Relaxed structures: NbW

In NbW, a fraction x of the Nb atoms was replaced by Ta. Every composition used one cell of 8 atoms with 4 of these sites, and the atoms and the lattice relaxed.

NbW (P4/nmm), relaxed in MS0 (VASP):
{"group": "P4/nmm", "origin": 2, "cell": {"a": 3.199, "c": 6.47}, "sites": [["Nb", "2c", 0.25, 0.25, 0.87], ["W", "2c", 0.25, 0.25, 0.3809]]}

TaNb3W4 (I4mm), relaxed in PBEsol (VASP):
{"group": "I4mm", "cell": {"a": 4.518, "c": 12.929}, "sites": [["Nb", "2a", 0, 0, 0.8767], ["Nb", "4b", 0, 0.5, 0.2477], ["Ta", "2a", 0, 0, 0.3776], ["W", "2a", 0, 0, 0.1228], ["W", "2a", 0, 0, 0.6218], ["W", "4b", 0, 0.5, 0.0028]]}

TaNb3W4 (I4mm), relaxed in MS0 (VASP):
{"group": "I4mm", "cell": {"a": 4.52, "c": 12.949}, "sites": [["Nb", "2a", 0, 0, 0.8772], ["Nb", "4b", 0, 0.5, 0.2474], ["Ta", "2a", 0, 0, 0.378], ["W", "2a", 0, 0, 0.1225], ["W", "2a", 0, 0, 0.6214], ["W", "4b", 0, 0.5, 0.0029]]}

TaNbW2 (P4mm), relaxed in r2SCAN (VASP):
{"group": "P4mm", "cell": {"a": 3.212, "c": 6.538}, "sites": [["Nb", "1a", 0, 0, 0.5059], ["Ta", "1b", 0.5, 0.5, 0.2445], ["W", "1a", 0, 0, 0.9931], ["W", "1b", 0.5, 0.5, 0.7565]]}

TaNbW2 (P4mm), relaxed in MS0 (VASP):
{"group": "P4mm", "cell": {"a": 3.193, "c": 6.476}, "sites": [["Nb", "1a", 0, 0, 0.5052], ["Ta", "1b", 0.5, 0.5, 0.2445], ["W", "1a", 0, 0, 0.9942], ["W", "1b", 0.5, 0.5, 0.7561]]}

Ta3NbW4 (I4mm), relaxed in PBEsol (VASP):
{"group": "I4mm", "cell": {"a": 4.517, "c": 12.969}, "sites": [["Nb", "2a", 0, 0, 0.3773], ["Ta", "2a", 0, 0, 0.8782], ["Ta", "4b", 0, 0.5, 0.2474], ["W", "2a", 0, 0, 0.1214], ["W", "2a", 0, 0, 0.6224], ["W", "4b", 0, 0.5, 0.003]]}

Ta3NbW4 (I4mm), relaxed in MS0 (VASP):
{"group": "I4mm", "cell": {"a": 4.511, "c": 12.952}, "sites": [["Nb", "2a", 0, 0, 0.3773], ["Ta", "2a", 0, 0, 0.8781], ["Ta", "4b", 0, 0.5, 0.2473], ["W", "2a", 0, 0, 0.1215], ["W", "2a", 0, 0, 0.6225], ["W", "4b", 0, 0.5, 0.003]]}

TaW (P4/nmm), relaxed in r2SCAN (VASP):
{"group": "P4/nmm", "origin": 2, "cell": {"a": 3.212, "c": 6.552}, "sites": [["Ta", "2c", 0.25, 0.25, 0.8685], ["W", "2c", 0.25, 0.25, 0.3823]]}

TaW (P4/nmm), relaxed in MS0 (VASP):
{"group": "P4/nmm", "origin": 2, "cell": {"a": 3.187, "c": 6.478}, "sites": [["Ta", "2c", 0.25, 0.25, 0.8694], ["W", "2c", 0.25, 0.25, 0.3811]]}
